Computed properties of Na3Li3Bi2 (P3m1)

This crystal was built from Na3Li3As2 (P3m1; itself made from Na3As by substitution) by replacing As by Bi.

Method
GPAW relaxed the cell in PBE, with GPAW's PBE PAW data sets, plane waves to 550 eV, Gaussian smearing of 0.02 eV. That geometry also served for the hybrid HSE06@PBE (GPAW) and r2SCAN (VASP). A copy was also relaxed with the machine-learned potential PET-MAD-S 1.6.

Computing times, on virtual CPUs of a shared server
Method | k-points | One run
PBE (GPAW) | 6×6×3 | 64 s on 2 CPUs
r2SCAN (VASP) | 6×6×3 | not given
HSE06@PBE (GPAW) | 3×3×2 | 55 s on 2 CPUs
PET-MAD-S 1.6 | n/a | under 1 s on 1 CPU
One run is the wall time to compute the 8-atom cell from scratch, at fixed geometry with those k-points, plus any analysis of its bands, orbitals and charges, which differs between methods.

Spin-orbit coupling is left out of the properties listed below, though the crystal holds Bi.

Structure
The crystal is trigonal (P3m1). Its primitive cell in POSCAR format:
Na3Li3Bi2
1.0
5.1688 0 0
-2.5844 4.4763 0
0 0 9.1486
Li Na Bi
3 3 2
Direct
0.6667 0.3333 0.9084
0 0 0.4074
0.3333 0.6667 0.7618
0.3333 0.6667 0.2944
0.6667 0.3333 0.5771
0 0 0.0779
0 0 0.737
0.6667 0.3333 0.2359

Stability
At 0 K, PBE finds no imaginary vibration at the zone centre.

Properties
Property | Method and value
Band gap (eV) | PBE gives 0.15, HSE06@PBE gives 0.63, r2SCAN gives 0.62
Formation energy (eV/atom) | PBE gives −0.418, PET-MAD-S 1.6 gives −0.530
Volume per atom (Å³) | PBE gives 26.46, PET-MAD-S 1.6 gives 26.02
Bulk modulus (GPa) | PBE gives 19, PET-MAD-S 1.6 gives 19
Harmonic-mean electron mass (m_e) | r2SCAN gives 0.078
Harmonic-mean hole mass (m_e) | r2SCAN gives 0.22
Shear modulus (GPa) | PBE gives 10, PET-MAD-S 1.6 gives 13

The PBE gap is so narrow that the bands may be crossed or inverted. G0W0@PBEsol in the program VASP has no result, as it needs a gap in the underlying bands, and they have none.